Relaxed structures: HfTiZr2O8

Biaxial strain was applied to HfTiZr2O8 in the (100) plane. Positive strain is tensile. Indices refer to the conventional cell of the ordered crystal (I-42m). The atoms and the rest of the lattice relaxed, so that the only stress is the imposed one.

HfTiZr2O8 (I-42m), +1% biaxial strain in the (100) plane, relaxed in PBEsol (VASP):
{"group": "I222", "cell": {"a": 4.982, "b": 5.063, "c": 10.444}, "sites": [["Hf", "2c", 0, 0, 0.5], ["O", "8k", 0.2075, 0.2047, 0.6562], ["O", "8k", 0.2262, 0.2222, 0.9089], ["Ti", "2a", 0, 0, 0], ["Zr", "4j", 0, 0.5, 0.252]]}

HfTiZr2O8 (I-42m), +2% biaxial strain in the (100) plane, relaxed in PBEsol (VASP):
{"group": "I222", "cell": {"a": 4.949, "b": 5.114, "c": 10.547}, "sites": [["Hf", "2c", 0, 0, 0.5], ["O", "8k", 0.2088, 0.2018, 0.6575], ["O", "8k", 0.2297, 0.2195, 0.9104], ["Ti", "2a", 0, 0, 0], ["Zr", "4j", 0, 0.5, 0.2548]]}

HfTiZr2O8 (I-42m), +3% biaxial strain in the (100) plane, relaxed in PBEsol (VASP):
{"group": "I222", "cell": {"a": 4.915, "b": 5.164, "c": 10.651}, "sites": [["Hf", "2c", 0, 0, 0.5], ["O", "8k", 0.2114, 0.1985, 0.6588], ["O", "8k", 0.2347, 0.2157, 0.9124], ["Ti", "2a", 0, 0, 0], ["Zr", "4j", 0, 0.5, 0.2587]]}

HfTiZr2O8 (I-42m), +3% biaxial strain in the (100) plane, other dimensions held, relaxed in PBEsol (VASP):
{"group": "I222", "cell": {"a": 5.013, "b": 5.164, "c": 10.651}, "sites": [["Hf", "2c", 0, 0, 0.5], ["O", "8k", 0.2082, 0.1986, 0.6599], ["O", "8k", 0.2322, 0.2174, 0.913], ["Ti", "2a", 0, 0, 0], ["Zr", "4j", 0, 0.5, 0.2564]]}
